Relaxed structures: MgTi4N5

Films of MgTi4N5 with (010) faces were cut to different thicknesses. Each has the bulk's composition, and bare surfaces. The in-plane lattice was held at the bulk's, and all atoms relaxed.

The (010) surface of MgTi4N5 (Immm), 4.2 Å film, relaxed in r2SCAN:
20
Lattice="15.0141 0 0 0 3.0008 0 0 0 15.1012" pbc="T T F"
Mg 7.507 1.5 6.319
N 5.92 0 6.44
N 9.094 0 6.44
N 2.948 0 6.482
N 12.067 0 6.482
N 0 0 6.554
Ti 4.414 1.5 6.569
Ti 10.6 1.5 6.569
Ti 1.466 1.5 6.716
Ti 13.548 1.5 6.716
Ti 6.041 0 8.385
Ti 8.973 0 8.385
Ti 3.093 0 8.532
Ti 11.922 0 8.532
N 7.507 1.5 8.547
N 4.56 1.5 8.619
N 10.455 1.5 8.619
N 1.587 1.5 8.662
N 13.427 1.5 8.662
Mg 0 0 8.783

The (010) surface of MgTi4N5 (Immm), 4.2 Å film, relaxed in PBEsol:
20
Lattice="14.9337 0 0 0 2.983 0 0 0 15.1012" pbc="T T F"
Mg 7.467 1.492 6.306
N 5.88 0 6.428
N 9.054 0 6.428
N 2.928 0 6.489
N 12.006 0 6.489
N 0 0 6.568
Ti 4.385 1.492 6.571
Ti 10.548 1.492 6.571
Ti 1.459 1.492 6.731
Ti 13.475 1.492 6.731
Ti 6.008 0 8.371
Ti 8.926 0 8.371
Ti 3.082 0 8.53
Ti 11.852 0 8.53
N 7.467 1.492 8.534
N 4.539 1.492 8.613
N 10.395 1.492 8.613
N 1.587 1.492 8.674
N 13.347 1.492 8.674
Mg 0 0 8.796

The (010) surface of MgTi4N5 (Immm), 4.2 Å film, relaxed in r2SCAN+rVV10:
20
Lattice="14.9868 0 0 0 2.9954 0 0 0 15.1012" pbc="T T F"
Mg 7.493 1.498 6.316
N 5.91 0 6.439
N 9.076 0 6.439
N 2.942 0 6.481
N 12.045 0 6.481
N 0 0 6.554
Ti 4.407 1.498 6.569
Ti 10.58 1.498 6.569
Ti 1.463 1.498 6.715
Ti 13.523 1.498 6.715
Ti 6.03 0 8.386
Ti 8.957 0 8.386
Ti 3.086 0 8.533
Ti 11.901 0 8.533
N 7.493 1.498 8.547
N 4.551 1.498 8.62
N 10.436 1.498 8.62
N 1.583 1.498 8.662
N 13.404 1.498 8.662
Mg 0 0 8.785

The (010) surface of MgTi4N5 (Immm), 6.3 Å film, relaxed in r2SCAN:
30
Lattice="15.0141 0 0 0 3.0008 0 0 0 17.2025" pbc="T T F"
N 0 0 6.439
N 2.974 0 6.42
N 12.04 0 6.42
Mg 7.507 1.5 6.404
N 5.898 0 6.491
N 9.116 0 6.491
Ti 1.498 1.5 6.623
Ti 4.471 1.5 6.622
Ti 10.543 1.5 6.622
Ti 13.516 1.5 6.623
Mg 0 0 8.601
Ti 3.026 0 8.601
Ti 6.058 0 8.601
Ti 8.956 0 8.601
Ti 11.988 0 8.601
N 1.519 1.5 8.601
N 4.518 1.5 8.601
N 7.507 1.5 8.601
N 10.496 1.5 8.601
N 13.495 1.5 8.601
Ti 1.498 1.5 10.58
Ti 4.471 1.5 10.581
Ti 10.543 1.5 10.581
Ti 13.516 1.5 10.58
N 5.898 0 10.711
N 9.116 0 10.711
N 0 0 10.764
N 2.974 0 10.782
N 12.04 0 10.782
Mg 7.507 1.5 10.798

The (010) surface of MgTi4N5 (Immm), 6.3 Å film, relaxed in PBEsol:
30
Lattice="14.9337 0 0 0 2.983 0 0 0 17.2025" pbc="T T F"
N 0 0 6.439
N 2.956 0 6.431
N 11.977 0 6.431
Mg 7.467 1.492 6.41
N 5.862 0 6.495
N 9.072 0 6.495
Ti 1.49 1.492 6.633
Ti 4.442 1.492 6.634
Ti 10.491 1.492 6.634
Ti 13.444 1.492 6.633
Mg 0 0 8.601
Ti 3.012 0 8.601
Ti 6.02 0 8.601
Ti 8.914 0 8.601
Ti 11.922 0 8.601
N 1.514 1.492 8.601
N 4.493 1.492 8.601
N 7.467 1.492 8.601
N 10.44 1.492 8.601
N 13.42 1.492 8.601
Ti 1.49 1.492 10.569
Ti 4.442 1.492 10.569
Ti 10.491 1.492 10.569
Ti 13.444 1.492 10.569
N 5.862 0 10.708
N 9.072 0 10.708
N 0 0 10.764
N 2.956 0 10.771
N 11.977 0 10.771
Mg 7.467 1.492 10.793

The (010) surface of MgTi4N5 (Immm), 6.3 Å film, relaxed in r2SCAN+rVV10:
30
Lattice="14.9868 0 0 0 2.9954 0 0 0 17.2025" pbc="T T F"
N 0 0 6.44
N 2.969 0 6.422
N 12.018 0 6.422
Mg 7.493 1.498 6.402
N 5.889 0 6.492
N 9.098 0 6.492
Ti 1.495 1.498 6.623
Ti 4.463 1.498 6.623
Ti 10.523 1.498 6.623
Ti 13.492 1.498 6.623
Mg 0 0 8.601
Ti 3.02 0 8.601
Ti 6.047 0 8.601
Ti 8.939 0 8.601
Ti 11.967 0 8.601
N 1.515 1.498 8.601
N 4.51 1.498 8.601
N 7.493 1.498 8.601
N 10.477 1.498 8.601
N 13.472 1.498 8.601
Ti 1.495 1.498 10.579
Ti 4.463 1.498 10.58
Ti 10.523 1.498 10.58
Ti 13.492 1.498 10.579
N 5.889 0 10.711
N 9.098 0 10.711
N 0 0 10.762
N 2.969 0 10.781
N 12.018 0 10.781
Mg 7.493 1.498 10.8

The (010) surface of MgTi4N5 (Immm), 8.4 Å film, relaxed in r2SCAN:
40
Lattice="15.0141 0 0 0 3.0008 0 0 0 19.3037" pbc="T T F"
N 5.882 0 6.447
N 9.132 0 6.447
Mg 7.507 1.5 6.378
N 0 0 6.464
N 2.964 0 6.463
N 12.05 0 6.463
Ti 1.485 1.5 6.648
Ti 4.478 1.5 6.607
Ti 10.536 1.5 6.607
Ti 13.529 1.5 6.648
N 7.507 1.5 8.541
Mg 0 0 8.648
Ti 6.039 0 8.569
Ti 8.975 0 8.569
N 1.525 1.5 8.589
N 4.513 1.5 8.552
N 10.501 1.5 8.552
N 13.489 1.5 8.589
Ti 3.03 0 8.668
Ti 11.985 0 8.668
Ti 4.477 1.5 10.636
Ti 10.537 1.5 10.636
N 5.982 0 10.714
N 9.032 0 10.714
Ti 1.468 1.5 10.735
Mg 7.507 1.5 10.656
Ti 13.546 1.5 10.735
N 0 0 10.763
N 2.994 0 10.752
N 12.02 0 10.752
Ti 3.029 0 12.696
Ti 6.022 0 12.656
Ti 8.992 0 12.656
Ti 11.985 0 12.696
N 4.543 1.5 12.84
N 7.507 1.5 12.84
N 10.471 1.5 12.84
Mg 0 0 12.926
N 1.625 1.5 12.857
N 13.389 1.5 12.857

The (010) surface of MgTi4N5 (Immm), 8.4 Å film, relaxed in PBEsol:
40
Lattice="14.9337 0 0 0 2.983 0 0 0 19.3037" pbc="T T F"
Mg 7.467 1.492 6.384
N 0 0 6.474
N 2.946 0 6.48
N 5.845 0 6.455
N 9.089 0 6.455
N 11.988 0 6.48
Ti 4.448 1.492 6.625
Ti 10.486 1.492 6.625
Ti 1.478 1.492 6.666
Ti 13.456 1.492 6.666
N 7.467 1.492 8.539
Ti 6.002 0 8.576
Ti 8.932 0 8.576
N 1.519 1.492 8.601
N 4.488 1.492 8.561
N 10.446 1.492 8.561
N 13.415 1.492 8.601
Mg 0 0 8.655
Ti 3.014 0 8.672
Ti 11.92 0 8.672
Ti 4.453 1.492 10.631
Mg 7.467 1.492 10.649
Ti 10.481 1.492 10.631
N 2.979 0 10.743
N 5.948 0 10.703
N 8.986 0 10.703
N 11.955 0 10.743
Ti 1.465 1.492 10.728
Ti 13.469 1.492 10.728
N 0 0 10.764
Ti 5.989 0 12.638
Ti 8.945 0 12.638
Ti 3.019 0 12.679
Ti 11.915 0 12.679
N 1.622 1.492 12.849
N 4.521 1.492 12.824
N 7.467 1.492 12.83
N 10.413 1.492 12.824
N 13.312 1.492 12.849
Mg 0 0 12.92

The (010) surface of MgTi4N5 (Immm), 8.4 Å film, relaxed in r2SCAN+rVV10:
40
Lattice="14.9868 0 0 0 2.9954 0 0 0 19.3037" pbc="T T F"
Mg 7.493 1.498 6.378
N 0 0 6.466
N 2.959 0 6.466
N 5.873 0 6.45
N 9.113 0 6.45
N 12.028 0 6.466
Ti 1.482 1.498 6.65
Ti 4.47 1.498 6.609
Ti 10.517 1.498 6.609
Ti 13.505 1.498 6.65
N 7.493 1.498 8.543
Mg 0 0 8.649
Ti 6.028 0 8.572
Ti 8.959 0 8.572
N 1.521 1.498 8.591
N 4.505 1.498 8.553
N 10.482 1.498 8.553
N 13.466 1.498 8.591
Ti 3.024 0 8.669
Ti 11.963 0 8.669
Ti 4.47 1.498 10.635
Ti 10.517 1.498 10.635
N 5.973 0 10.713
N 9.014 0 10.713
Ti 1.465 1.498 10.732
Mg 7.493 1.498 10.655
Ti 13.521 1.498 10.732
N 0 0 10.761
N 2.989 0 10.751
N 11.998 0 10.751
Ti 3.023 0 12.694
Ti 6.011 0 12.654
Ti 8.975 0 12.654
Ti 11.963 0 12.694
N 4.534 1.498 12.837
N 7.493 1.498 12.837
N 10.453 1.498 12.837
Mg 0 0 12.926
N 1.62 1.498 12.854
N 13.367 1.498 12.854
